Relaxed structures: Sc8SnGe3N2

In Sc8SnGe3N2, every Ge atom was replaced by Si, Mn or Pb. Each began in the structure of Sc8SnGe3N2, and the atoms and the lattice relaxed within its symmetry.

Sc8SnSi3N2 (Amm2), relaxed in PBEsol:
{"group": "Amm2", "cell": {"a": 5.974, "b": 5.972, "c": 14.245}, "sites": [["N", "2a", 0, 0, 0.9984], ["N", "2b", 0.5, 0, 0.5012], ["Sc", "2a", 0, 0, 0.1563], ["Sc", "2a", 0, 0, 0.8371], ["Sc", "2b", 0.5, 0, 0.3373], ["Sc", "2b", 0.5, 0, 0.665], ["Sc", "8f", 0.2543, 0.2469, 0.0023], ["Si", "2a", 0, 0, 0.6385], ["Si", "2b", 0.5, 0, 0.1404], ["Si", "2b", 0.5, 0, 0.8617], ["Sn", "2a", 0, 0, 0.3551]]}

Sc8Mn3SnN2 (Amm2), spin-polarized, unstable to distortion according to a learned potential, relaxed in PBEsol:
{"group": "Amm2", "cell": {"a": 6.036, "b": 6.024, "c": 14.375}, "sites": [["Mn", "2a", 0, 0, 0.6442], ["Mn", "2b", 0.5, 0, 0.1422], ["Mn", "2b", 0.5, 0, 0.8546], ["N", "2a", 0, 0, 0.9985], ["N", "2b", 0.5, 0, 0.4982], ["Sc", "2a", 0, 0, 0.1555], ["Sc", "2a", 0, 0, 0.8409], ["Sc", "2b", 0.5, 0, 0.3407], ["Sc", "2b", 0.5, 0, 0.6579], ["Sc", "8f", 0.2553, 0.2449, 0.0018], ["Sn", "2a", 0, 0, 0.36]]}

Sc8SnPb3N2 (Amm2), relaxed in PBEsol:
{"group": "Amm2", "cell": {"a": 6.172, "b": 6.171, "c": 14.879}, "sites": [["N", "2a", 0, 0, 0.0004], ["N", "2b", 0.5, 0, 0.4999], ["Pb", "2a", 0, 0, 0.6476], ["Pb", "2b", 0.5, 0, 0.1469], ["Pb", "2b", 0.5, 0, 0.8526], ["Sc", "2a", 0, 0, 0.1523], ["Sc", "2a", 0, 0, 0.8487], ["Sc", "2b", 0.5, 0, 0.3485], ["Sc", "2b", 0.5, 0, 0.6507], ["Sc", "8f", 0.2487, 0.249, 0.4994], ["Sn", "2a", 0, 0, 0.3549]]}

Sc8Mn3SnN2 (Amm2), held on the lattice of Sc8SnGe3N2, spin-polarized, relaxed in r2SCAN:
{"group": "Amm2", "cell": {"a": 6.046, "b": 6.044, "c": 14.42}, "sites": [["Mn", "2a", 0, 0, 0.3531], ["Mn", "2b", 0.5, 0, 0.1517], ["Mn", "2b", 0.5, 0, 0.854], ["N", "2a", 0, 0, 0.9998], ["N", "2b", 0.5, 0, 0.5016], ["Sc", "2a", 0, 0, 0.1578], ["Sc", "2a", 0, 0, 0.8432], ["Sc", "2b", 0.5, 0, 0.3448], ["Sc", "2b", 0.5, 0, 0.6577], ["Sc", "8f", 0.2545, 0.2453, 0.9991], ["Sn", "2a", 0, 0, 0.6398]]}

Sc8Mn3SnN2 (Amm2), held on the lattice of Sc8SnGe3N2, spin-polarized, relaxed in PBEsol:
{"group": "Amm2", "cell": {"a": 5.998, "b": 5.996, "c": 14.281}, "sites": [["Mn", "2a", 0, 0, 0.6443], ["Mn", "2b", 0.5, 0, 0.1426], ["Mn", "2b", 0.5, 0, 0.8543], ["N", "2a", 0, 0, 0.9981], ["N", "2b", 0.5, 0, 0.4979], ["Sc", "2a", 0, 0, 0.1561], ["Sc", "2a", 0, 0, 0.8398], ["Sc", "2b", 0.5, 0, 0.3398], ["Sc", "2b", 0.5, 0, 0.6589], ["Sc", "8f", 0.2554, 0.2449, 0.0021], ["Sn", "2a", 0, 0, 0.3599]]}
